Relaxed structures: Sn4Ge11Si

One point defect at a time was put into Sn4Ge11Si: Ge vacancy (site 9 of 11); Ge-on-Sn antisite (site 1 of 4); Sn vacancy (site 2 of 4). The perfect cell has 48 atoms. Its lattice was held, and the atoms relaxed.

Sn4Ge11Si (P3m1), relaxed in r2SCAN:
{"group": "P3m1", "cell": {"a": 4.148, "c": 27.486}, "sites": [["Ge", "1a", 0, 0, 0.9379], ["Ge", "1b", "1/3", "2/3", 0.0837], ["Ge", "1b", "1/3", "2/3", 0.1744], ["Ge", "1b", "1/3", "2/3", 0.5667], ["Ge", "1c", "2/3", "1/3", 0.0555], ["Ge", "1c", "2/3", "1/3", 0.2026], ["Ge", "1c", "2/3", "1/3", 0.2924], ["Ge", "1c", "2/3", "1/3", 0.4497], ["Ge", "1c", "2/3", "1/3", 0.5387], ["Ge", "1c", "2/3", "1/3", 0.6997], ["Ge", "1c", "2/3", "1/3", 0.9659], ["Si", "1a", 0, 0, 0.3187], ["Sn", "1a", 0, 0, 0.4141], ["Sn", "1a", 0, 0, 0.8414], ["Sn", "1b", "1/3", "2/3", 0.664], ["Sn", "1c", "2/3", "1/3", 0.7947]]}

Sn4Ge11Si (P3m1), relaxed in PBEsol:
{"group": "P3m1", "cell": {"a": 4.138, "c": 27.45}, "sites": [["Ge", "1a", 0, 0, 0.9385], ["Ge", "1b", "1/3", "2/3", 0.084], ["Ge", "1b", "1/3", "2/3", 0.1748], ["Ge", "1b", "1/3", "2/3", 0.5662], ["Ge", "1c", "2/3", "1/3", 0.0559], ["Ge", "1c", "2/3", "1/3", 0.2029], ["Ge", "1c", "2/3", "1/3", 0.2926], ["Ge", "1c", "2/3", "1/3", 0.4494], ["Ge", "1c", "2/3", "1/3", 0.5385], ["Ge", "1c", "2/3", "1/3", 0.6993], ["Ge", "1c", "2/3", "1/3", 0.9663], ["Si", "1a", 0, 0, 0.3185], ["Sn", "1a", 0, 0, 0.4137], ["Sn", "1a", 0, 0, 0.842], ["Sn", "1b", "1/3", "2/3", 0.6633], ["Sn", "1c", "2/3", "1/3", 0.7941]]}

A neutral Ge-on-Sn antisite (site 1 of 4) in Sn4Ge11Si (P3m1), 48-atom cell, relaxed in r2SCAN:
{"group": "P31m", "cell": {"a": 7.184, "c": 27.486}, "sites": [["Ge", "1a", 0, 0, 0.062], ["Ge", "1a", 0, 0, 0.5857], ["Ge", "2b", "1/3", "2/3", 0.062], ["Ge", "3c", 0, 0.3337, 0.9153], ["Ge", "3c", 0, 0.3342, 0.8244], ["Ge", "3c", 0, 0.3348, 0.4349], ["Ge", "3c", 0, 0.6667, 0.0337], ["Ge", "3c", 0, 0.6668, 0.9438], ["Ge", "3c", 0, 0.6676, 0.3013], ["Ge", "3c", 0, 0.6683, 0.7058], ["Ge", "3c", 0, 0.6685, 0.7958], ["Ge", "3c", 0, 0.6698, 0.4632], ["Ge", "3c", 0, 0.683, 0.5527], ["Si", "1a", 0, 0, 0.6761], ["Si", "2b", "1/3", "2/3", 0.6807], ["Sn", "1a", 0, 0, 0.1587], ["Sn", "2b", "1/3", "2/3", 0.1589], ["Sn", "2b", "1/3", "2/3", 0.5857], ["Sn", "3c", 0, 0.3346, 0.3373], ["Sn", "3c", 0, 0.667, 0.206]]}

A neutral Ge-on-Sn antisite (site 1 of 4) in Sn4Ge11Si (P3m1), 48-atom cell, relaxed in PBEsol:
{"group": "P31m", "cell": {"a": 7.167, "c": 27.45}, "sites": [["Ge", "1a", 0, 0, 0.0614], ["Ge", "1a", 0, 0, 0.5861], ["Ge", "2b", "1/3", "2/3", 0.0614], ["Ge", "3c", 0, 0.3338, 0.915], ["Ge", "3c", 0, 0.3344, 0.8239], ["Ge", "3c", 0, 0.3349, 0.4354], ["Ge", "3c", 0, 0.6667, 0.0333], ["Ge", "3c", 0, 0.6669, 0.9434], ["Ge", "3c", 0, 0.6677, 0.3017], ["Ge", "3c", 0, 0.6684, 0.7056], ["Ge", "3c", 0, 0.6686, 0.7956], ["Ge", "3c", 0, 0.6697, 0.4635], ["Ge", "3c", 0, 0.683, 0.553], ["Si", "1a", 0, 0, 0.6762], ["Si", "2b", "1/3", "2/3", 0.6809], ["Sn", "1a", 0, 0, 0.1581], ["Sn", "2b", "1/3", "2/3", 0.1583], ["Sn", "2b", "1/3", "2/3", 0.586], ["Sn", "3c", 0, 0.3347, 0.338], ["Sn", "3c", 0, 0.6669, 0.2065]]}

A neutral Sn vacancy (site 2 of 4) in Sn4Ge11Si (P3m1), 48-atom cell, relaxed in r2SCAN:
{"group": "P31m", "cell": {"a": 7.184, "c": 27.486}, "sites": [["Ge", "1a", 0, 0, 0.0342], ["Ge", "1a", 0, 0, 0.2797], ["Ge", "1a", 0, 0, 0.4599], ["Ge", "1a", 0, 0, 0.5491], ["Ge", "1a", 0, 0, 0.7082], ["Ge", "1a", 0, 0, 0.7988], ["Ge", "1a", 0, 0, 0.9451], ["Ge", "2b", "1/3", "2/3", 0.0396], ["Ge", "2b", "1/3", "2/3", 0.2991], ["Ge", "2b", "1/3", "2/3", 0.458], ["Ge", "2b", "1/3", "2/3", 0.5479], ["Ge", "2b", "1/3", "2/3", 0.7082], ["Ge", "2b", "1/3", "2/3", 0.7984], ["Ge", "2b", "1/3", "2/3", 0.9485], ["Ge", "3c", 0, 0.3267, 0.067], ["Ge", "3c", 0, 0.665, 0.9186], ["Ge", "3c", 0, 0.6657, 0.8272], ["Ge", "3c", 0, 0.6692, 0.4296], ["Si", "3c", 0, 0.3336, 0.6811], ["Sn", "2b", "1/3", "2/3", 0.2026], ["Sn", "3c", 0, 0.2562, 0.1647], ["Sn", "3c", 0, 0.3343, 0.5851], ["Sn", "3c", 0, 0.6878, 0.3314]]}

A neutral Sn vacancy (site 2 of 4) in Sn4Ge11Si (P3m1), 48-atom cell, relaxed in PBEsol:
{"group": "P31m", "cell": {"a": 7.167, "c": 27.45}, "sites": [["Ge", "1a", 0, 0, 0.035], ["Ge", "1a", 0, 0, 0.2742], ["Ge", "1a", 0, 0, 0.4598], ["Ge", "1a", 0, 0, 0.5491], ["Ge", "1a", 0, 0, 0.7082], ["Ge", "1a", 0, 0, 0.7991], ["Ge", "1a", 0, 0, 0.9456], ["Ge", "2b", "1/3", "2/3", 0.0406], ["Ge", "2b", "1/3", "2/3", 0.2992], ["Ge", "2b", "1/3", "2/3", 0.4568], ["Ge", "2b", "1/3", "2/3", 0.547], ["Ge", "2b", "1/3", "2/3", 0.7082], ["Ge", "2b", "1/3", "2/3", 0.7987], ["Ge", "2b", "1/3", "2/3", 0.9493], ["Ge", "3c", 0, 0.3265, 0.0681], ["Ge", "3c", 0, 0.6647, 0.9193], ["Ge", "3c", 0, 0.6657, 0.8276], ["Ge", "3c", 0, 0.6707, 0.4286], ["Si", "3c", 0, 0.3338, 0.6812], ["Sn", "2b", "1/3", "2/3", 0.2028], ["Sn", "3c", 0, 0.2539, 0.166], ["Sn", "3c", 0, 0.3351, 0.5851], ["Sn", "3c", 0, 0.694, 0.3302]]}
